Relaxed structures: NaAg2

In NaAg2, every Ag atom was replaced by Cd, Pt or Au. Each began in the structure of NaAg2, and the atoms and the lattice relaxed within its symmetry.

NaAg2 (Fd-3m), relaxed in PBE (VASP):
{"group": "Fd-3m", "origin": 2, "cell": {"a": 8.017}, "sites": [["Ag", "16d", 0, 0, 0.5], ["Na", "8a", 0.125, 0.125, 0.125]]}

NaAg2 (Fd-3m), relaxed in vdW-DF-cx (SIESTA):
{"group": "Fd-3m", "origin": 2, "cell": {"a": 7.892}, "sites": [["Ag", "16d", 0, 0, 0.5], ["Na", "8a", 0.125, 0.125, 0.125]]}

NaCd2 (Fd-3m), relaxed in PBE (VASP):
{"group": "Fd-3m", "origin": 2, "cell": {"a": 8.511}, "sites": [["Cd", "16d", 0, 0, 0.5], ["Na", "8a", 0.125, 0.125, 0.125]]}

NaCd2 (Fd-3m), relaxed in r2SCAN (GPAW):
{"group": "Fd-3m", "origin": 2, "cell": {"a": 8.353}, "sites": [["Cd", "16d", 0, 0, 0.5], ["Na", "8a", 0.125, 0.125, 0.125]]}

NaCd2 (Fd-3m), relaxed in vdW-DF-cx (SIESTA):
{"group": "Fd-3m", "origin": 2, "cell": {"a": 8.231}, "sites": [["Cd", "16d", 0, 0, 0.5], ["Na", "8a", 0.125, 0.125, 0.125]]}

NaPt2 (Fd-3m), relaxed in PBE (VASP):
{"group": "Fd-3m", "origin": 2, "cell": {"a": 7.576}, "sites": [["Na", "8a", 0.125, 0.125, 0.125], ["Pt", "16d", 0, 0, 0.5]]}

NaPt2 (Fd-3m), relaxed in vdW-DF-cx (SIESTA):
{"group": "Fd-3m", "origin": 2, "cell": {"a": 7.519}, "sites": [["Na", "8a", 0.125, 0.125, 0.125], ["Pt", "16d", 0, 0, 0.5]]}

NaAu2 (Fd-3m), relaxed in r2SCAN (GPAW):
{"group": "Fd-3m", "origin": 2, "cell": {"a": 7.896}, "sites": [["Au", "16d", 0, 0, 0.5], ["Na", "8a", 0.125, 0.125, 0.125]]}

NaAu2 (Fd-3m), relaxed in vdW-DF-cx (SIESTA):
{"group": "Fd-3m", "origin": 2, "cell": {"a": 7.878}, "sites": [["Au", "16d", 0, 0, 0.5], ["Na", "8a", 0.125, 0.125, 0.125]]}

NaPt2 (Fd-3m), held on the lattice of NaAg2, relaxed in PBE (VASP):
{"group": "Fd-3m", "origin": 2, "cell": {"a": 8.018}, "sites": [["Na", "8a", 0.125, 0.125, 0.125], ["Pt", "16d", 0, 0, 0.5]]}

NaPt2 (Fd-3m), held on the lattice of NaAg2, relaxed in r2SCAN (GPAW):
{"group": "Fd-3m", "origin": 2, "cell": {"a": 7.925}, "sites": [["Na", "8a", 0.125, 0.125, 0.125], ["Pt", "16d", 0, 0, 0.5]]}

NaPt2 (Fd-3m), held on the lattice of NaAg2, relaxed in vdW-DF-cx (SIESTA):
{"group": "Fd-3m", "origin": 2, "cell": {"a": 7.894}, "sites": [["Na", "8a", 0.125, 0.125, 0.125], ["Pt", "16d", 0, 0, 0.5]]}
